Relaxed structures: MgLiSn

Films of MgLiSn with (110) faces were cut to different thicknesses. Each has the bulk's composition, and bare surfaces. The in-plane lattice was held at the bulk's, and all atoms relaxed.

The (110) surface of MgLiSn (F-43m), 4.5 Å film, relaxed in PBEsol (VASP):
6
Lattice="6.349 0 0 0 4.4894 0 0 0 15.2476" pbc="T T F"
Li 3.319 2.245 5.903
Mg 1.437 0 6.685
Sn 4.767 0 6.825
Sn 1.593 2.245 8.423
Mg 4.612 2.245 8.562
Li 0.145 0 9.344

The (110) surface of MgLiSn (F-43m), 6.7 Å film, relaxed in PBEsol (VASP):
9
Lattice="6.349 0 0 0 4.4894 0 0 0 17.4952" pbc="T T F"
Li 3.384 2.245 5.645
Sn 4.81 0 6.505
Mg 1.876 0 7.01
Li 6.104 0 8.748
Sn 1.222 2.245 8.748
Mg 4.279 2.245 8.748
Mg 1.876 0 10.485
Sn 4.81 0 10.99
Li 3.384 2.245 11.85

The (110) surface of MgLiSn (F-43m), 9.0 Å film, relaxed in PBEsol (VASP):
12
Lattice="6.349 0 0 0 4.4894 0 0 0 19.7428" pbc="T T F"
Li 2.619 2.245 6.171
Sn 4.706 0 6.306
Mg 2.721 0 8.318
Mg 4.694 2.245 8.313
Li 6.25 0 8.628
Sn 1.232 2.245 8.981
Sn 4.407 0 10.761
Li 3.075 2.245 11.115
Mg 1.519 0 11.43
Mg 5.896 2.245 11.425
Sn 1.531 2.245 13.437
Li 5.793 0 13.572

The (110) surface of MgLiSn (F-43m), 11.2 Å film, relaxed in PBEsol (VASP):
15
Lattice="6.349 0 0 0 4.4894 0 0 0 21.9904" pbc="T T F"
Sn 4.243 0 6.037
Li 2.297 2.245 6.196
Mg 4.915 2.245 7.721
Li 0.115 0 8.027
Mg 3.079 0 8.619
Sn 1.25 2.245 9.075
Mg 1.32 0 10.995
Sn 4.898 0 10.995
Li 3.252 2.245 10.995
Sn 1.25 2.245 12.915
Mg 3.079 0 13.371
Li 0.115 0 13.964
Mg 4.915 2.245 14.27
Li 2.297 2.245 15.794
Sn 4.243 0 15.953
